Relaxed structures: TaMn4Ru

In TaMn4Ru, every Ru atom was replaced by Rh, Os or Pt. Each began in the structure of TaMn4Ru, and the atoms and the lattice relaxed within its symmetry.

TaMn4Ru (F-43m), relaxed in WC (GPAW):
{"group": "F-43m", "cell": {"a": 6.626}, "sites": [["Mn", "16e", 0.1255, 0.1255, 0.3745], ["Ru", "4d", 0.25, 0.25, 0.75], ["Ta", "4a", 0, 0, 0]]}

TaMn4Ru (F-43m), relaxed in r2SCAN+rVV10 (our DFT code):
{"group": "F-43m", "cell": {"a": 6.613}, "sites": [["Mn", "16e", 0.1261, 0.1261, 0.3739], ["Ru", "4d", 0.25, 0.25, 0.75], ["Ta", "4a", 0, 0, 0]]}

TaMn4Ru (F-43m), relaxed in MS0 (VASP):
{"group": "F-43m", "cell": {"a": 6.594}, "sites": [["Mn", "16e", 0.1276, 0.1276, 0.6276], ["Ru", "4c", 0.25, 0.25, 0.25], ["Ta", "4a", 0, 0, 0]]}

TaMn4Rh (F-43m), relaxed in PBEsol (our DFT code):
{"group": "F-43m", "cell": {"a": 6.608}, "sites": [["Mn", "16e", 0.1229, 0.1229, 0.3771], ["Rh", "4d", 0.25, 0.25, 0.75], ["Ta", "4a", 0, 0, 0]]}

TaMn4Rh (F-43m), relaxed in WC (GPAW):
{"group": "F-43m", "cell": {"a": 6.635}, "sites": [["Mn", "16e", 0.1231, 0.1231, 0.3769], ["Rh", "4d", 0.25, 0.25, 0.75], ["Ta", "4a", 0, 0, 0]]}

TaMn4Rh (F-43m), relaxed in r2SCAN+rVV10 (our DFT code):
{"group": "F-43m", "cell": {"a": 6.617}, "sites": [["Mn", "16e", 0.123, 0.123, 0.377], ["Rh", "4d", 0.25, 0.25, 0.75], ["Ta", "4a", 0, 0, 0]]}

TaMn4Rh (F-43m), relaxed in MS0 (VASP):
{"group": "F-43m", "cell": {"a": 6.594}, "sites": [["Mn", "16e", 0.1242, 0.1242, 0.6242], ["Rh", "4c", 0.25, 0.25, 0.25], ["Ta", "4a", 0, 0, 0]]}

TaMn4Rh (F-43m), relaxed in HSE06 (our DFT code):
{"group": "F-43m", "cell": {"a": 6.593}, "sites": [["Mn", "16e", 0.1234, 0.1234, 0.3766], ["Rh", "4d", 0.25, 0.25, 0.75], ["Ta", "4a", 0, 0, 0]]}

TaMn4Os (F-43m), relaxed in PBEsol (our DFT code):
{"group": "F-43m", "cell": {"a": 6.605}, "sites": [["Mn", "16e", 0.1258, 0.1258, 0.3742], ["Os", "4d", 0.25, 0.25, 0.75], ["Ta", "4a", 0, 0, 0]]}

TaMn4Os (F-43m), relaxed in WC (GPAW):
{"group": "F-43m", "cell": {"a": 6.627}, "sites": [["Mn", "16e", 0.1256, 0.1256, 0.3744], ["Os", "4d", 0.25, 0.25, 0.75], ["Ta", "4a", 0, 0, 0]]}

TaMn4Os (F-43m), relaxed in r2SCAN+rVV10 (our DFT code):
{"group": "F-43m", "cell": {"a": 6.613}, "sites": [["Mn", "16e", 0.1262, 0.1262, 0.3738], ["Os", "4d", 0.25, 0.25, 0.75], ["Ta", "4a", 0, 0, 0]]}

TaMn4Os (F-43m), relaxed in MS0 (VASP):
{"group": "F-43m", "cell": {"a": 6.588}, "sites": [["Mn", "16e", 0.1276, 0.1276, 0.3724], ["Os", "4d", 0.25, 0.25, 0.75], ["Ta", "4a", 0, 0, 0]]}

TaMn4Os (F-43m), relaxed in HSE06 (our DFT code):
{"group": "F-43m", "cell": {"a": 6.611}, "sites": [["Mn", "16e", 0.1309, 0.1309, 0.6309], ["Os", "4c", 0.25, 0.25, 0.25], ["Ta", "4a", 0, 0, 0]]}

TaMn4Pt (F-43m), relaxed in PBEsol (our DFT code):
{"group": "F-43m", "cell": {"a": 6.644}, "sites": [["Mn", "16e", 0.121, 0.121, 0.379], ["Pt", "4d", 0.25, 0.25, 0.75], ["Ta", "4a", 0, 0, 0]]}

TaMn4Pt (F-43m), relaxed in WC (GPAW):
{"group": "F-43m", "cell": {"a": 6.669}, "sites": [["Mn", "16e", 0.1214, 0.1214, 0.3786], ["Pt", "4d", 0.25, 0.25, 0.75], ["Ta", "4a", 0, 0, 0]]}

TaMn4Pt (F-43m), relaxed in r2SCAN+rVV10 (our DFT code):
{"group": "F-43m", "cell": {"a": 6.652}, "sites": [["Mn", "16e", 0.1209, 0.1209, 0.3791], ["Pt", "4d", 0.25, 0.25, 0.75], ["Ta", "4a", 0, 0, 0]]}

TaMn4Pt (F-43m), relaxed in MS0 (VASP):
{"group": "F-43m", "cell": {"a": 6.616}, "sites": [["Mn", "16e", 0.1226, 0.1226, 0.3774], ["Pt", "4d", 0.25, 0.25, 0.75], ["Ta", "4a", 0, 0, 0]]}

TaMn4Pt (F-43m), relaxed in HSE06 (our DFT code):
{"group": "F-43m", "cell": {"a": 6.635}, "sites": [["Mn", "16e", 0.1192, 0.1192, 0.3808], ["Pt", "4d", 0.25, 0.25, 0.75], ["Ta", "4a", 0, 0, 0]]}
